Relaxed structures: MnCo

Biaxial strain was applied to MnCo in the (110) plane. Positive strain is tensile. The atoms and the rest of the lattice relaxed, so that the only stress is the imposed one.

MnCo (Pm-3m), spin-polarized, relaxed in optB88-vdW (VASP):
{"group": "Pm-3m", "cell": {"a": 2.842}, "sites": [["Co", "1b", 0.5, 0.5, 0.5], ["Mn", "1a", 0, 0, 0]]}

MnCo (Pm-3m), +1.2% biaxial strain in the (110) plane, spin-polarized, relaxed in r2SCAN (our DFT code):
{"group": "Cmmm", "cell": {"a": 3.986, "b": 4.066, "c": 2.875}, "sites": [["Co", "2c", 0, 0.5, 0.5], ["Mn", "2a", 0, 0, 0]]}

MnCo (Pm-3m), +1.2% biaxial strain in the (110) plane, spin-polarized, relaxed in PBEsol (our DFT code):
{"group": "Cmmm", "cell": {"a": 3.94, "b": 4.021, "c": 2.843}, "sites": [["Co", "2c", 0, 0.5, 0.5], ["Mn", "2a", 0, 0, 0]]}

MnCo (Pm-3m), +1.2% biaxial strain in the (110) plane, spin-polarized, relaxed in optB88-vdW (VASP):
{"group": "Cmmm", "cell": {"a": 3.984, "b": 4.067, "c": 2.876}, "sites": [["Co", "2c", 0, 0.5, 0.5], ["Mn", "2a", 0, 0, 0]]}

MnCo (Pm-3m), +1.2% biaxial strain in the (110) plane, spin-polarized, relaxed in HSE06 (our DFT code) (doubtful):
{"group": "Cmmm", "cell": {"a": 4.143, "b": 4.363, "c": 3.085}, "sites": [["Co", "2c", 0, 0.5, 0.5], ["Mn", "2a", 0, 0, 0]]}

MnCo (Pm-3m), +2.4% biaxial strain in the (110) plane, spin-polarized, relaxed in r2SCAN (our DFT code):
{"group": "Cmmm", "cell": {"a": 3.955, "b": 4.114, "c": 2.909}, "sites": [["Co", "2c", 0, 0.5, 0.5], ["Mn", "2a", 0, 0, 0]]}

MnCo (Pm-3m), +2.4% biaxial strain in the (110) plane, spin-polarized, relaxed in PBEsol (our DFT code):
{"group": "Cmmm", "cell": {"a": 3.907, "b": 4.069, "c": 2.877}, "sites": [["Co", "2c", 0, 0.5, 0.5], ["Mn", "2a", 0, 0, 0]]}

MnCo (Pm-3m), +2.4% biaxial strain in the (110) plane, spin-polarized, relaxed in optB88-vdW (VASP):
{"group": "Cmmm", "cell": {"a": 3.949, "b": 4.115, "c": 2.91}, "sites": [["Co", "2c", 0, 0.5, 0.5], ["Mn", "2a", 0, 0, 0]]}

MnCo (Pm-3m), +2.4% biaxial strain in the (110) plane, spin-polarized, relaxed in HSE06 (our DFT code) (doubtful):
{"group": "Cmmm", "cell": {"a": 4.109, "b": 4.415, "c": 3.122}, "sites": [["Co", "2c", 0, 0.5, 0.5], ["Mn", "2a", 0, 0, 0]]}

MnCo (Pm-3m), +3.6% biaxial strain in the (110) plane, spin-polarized, relaxed in r2SCAN (our DFT code):
{"group": "Cmmm", "cell": {"a": 3.923, "b": 4.163, "c": 2.943}, "sites": [["Co", "2c", 0, 0.5, 0.5], ["Mn", "2a", 0, 0, 0]]}

MnCo (Pm-3m), +3.6% biaxial strain in the (110) plane, spin-polarized, relaxed in PBEsol (our DFT code):
{"group": "Cmmm", "cell": {"a": 3.874, "b": 4.117, "c": 2.911}, "sites": [["Co", "2c", 0, 0.5, 0.5], ["Mn", "2a", 0, 0, 0]]}

MnCo (Pm-3m), +3.6% biaxial strain in the (110) plane, spin-polarized, relaxed in optB88-vdW (VASP):
{"group": "Cmmm", "cell": {"a": 3.914, "b": 4.163, "c": 2.944}, "sites": [["Co", "2c", 0, 0.5, 0.5], ["Mn", "2a", 0, 0, 0]]}

MnCo (Pm-3m), +3.6% biaxial strain in the (110) plane, spin-polarized, relaxed in HSE06 (our DFT code) (doubtful):
{"group": "Cmmm", "cell": {"a": 4.075, "b": 4.467, "c": 3.158}, "sites": [["Co", "2c", 0, 0.5, 0.5], ["Mn", "2a", 0, 0, 0]]}

MnCo (Pm-3m), +3.6% biaxial strain in the (110) plane, other dimensions held, spin-polarized, relaxed in r2SCAN (our DFT code):
{"group": "Cmmm", "cell": {"a": 4.018, "b": 4.163, "c": 2.943}, "sites": [["Co", "2c", 0, 0.5, 0.5], ["Mn", "2a", 0, 0, 0]]}

MnCo (Pm-3m), +3.6% biaxial strain in the (110) plane, other dimensions held, spin-polarized, relaxed in PBEsol (our DFT code):
{"group": "Cmmm", "cell": {"a": 3.974, "b": 4.117, "c": 2.911}, "sites": [["Co", "2c", 0, 0.5, 0.5], ["Mn", "2a", 0, 0, 0]]}

MnCo (Pm-3m), +3.6% biaxial strain in the (110) plane, other dimensions held, spin-polarized, relaxed in optB88-vdW (VASP):
{"group": "Cmmm", "cell": {"a": 4.018, "b": 4.163, "c": 2.944}, "sites": [["Co", "2c", 0, 0.5, 0.5], ["Mn", "2a", 0, 0, 0]]}

MnCo (Pm-3m), +3.6% biaxial strain in the (110) plane, other dimensions held, spin-polarized, relaxed in HSE06 (our DFT code) (doubtful):
{"group": "Cmmm", "cell": {"a": 4.312, "b": 4.467, "c": 3.158}, "sites": [["Co", "2c", 0, 0.5, 0.5], ["Mn", "2a", 0, 0, 0]]}
